Monoclinic Ag2AuIn3Sn2 from first principles

Ag2AuIn3Sn2 was modelled from Ag2CuIn3Sn2 (Pm; itself made from Ag3Sn by substitution) by replacing Cu by Au.

How was it computed?
Structure relaxed by PBE in the program VASP. Relaxed separately: the machine-learned potential SevenNet-l3i5.

Computing times, on virtual CPUs of a shared server
Method | k-points | One run
PBE (VASP) | 5×8×6 | 2.1 min on 8 CPUs
TPSS (VASP) | 5×8×6 | 6.9 min on 12 CPUs
SevenNet-l3i5 | n/a | under 1 s on 1 CPU
One run is the wall time to compute the 8-atom cell from scratch, at fixed geometry with those k-points, plus any analysis of its bands, orbitals and charges, which differs between methods.

The density of states is a broadened average over interpolated bands, and can be 20% or more from the value at the Fermi level itself.

Where are the atoms?
The crystal is monoclinic (Pm). Its primitive cell in extended XYZ format, in Å:
8
Lattice="0 -0.1835 -7.6123 4.5332 0 0 0 -5.6901 0.0282" pbc="T T T"
Au 0 -2.868 -6.206
Ag 2.267 -5.557 -2.366
Ag 0 -1.48 -1.389
In 0 -4.338 -0.832
In 2.267 -4.389 -5.382
In 2.267 -1.292 -7.087
Sn 0 -0.815 -4.286
Sn 2.267 -2.756 -2.788

What does the calculation predict?
Formation energy (eV/atom): PBE gives −0.044, SevenNet-l3i5 gives −0.049
Volume per atom (Å³): PBE gives 24.55, SevenNet-l3i5 gives 24.65
Bulk modulus (GPa): SevenNet-l3i5 gives 41
Density of states at E_F (states/eV per atom): PBE gives 0.35

It has no band gap in PBE.

What is known of its stability?
At 0 K, SevenNet-l3i5 finds no imaginary vibration in a supercell of 32 atoms.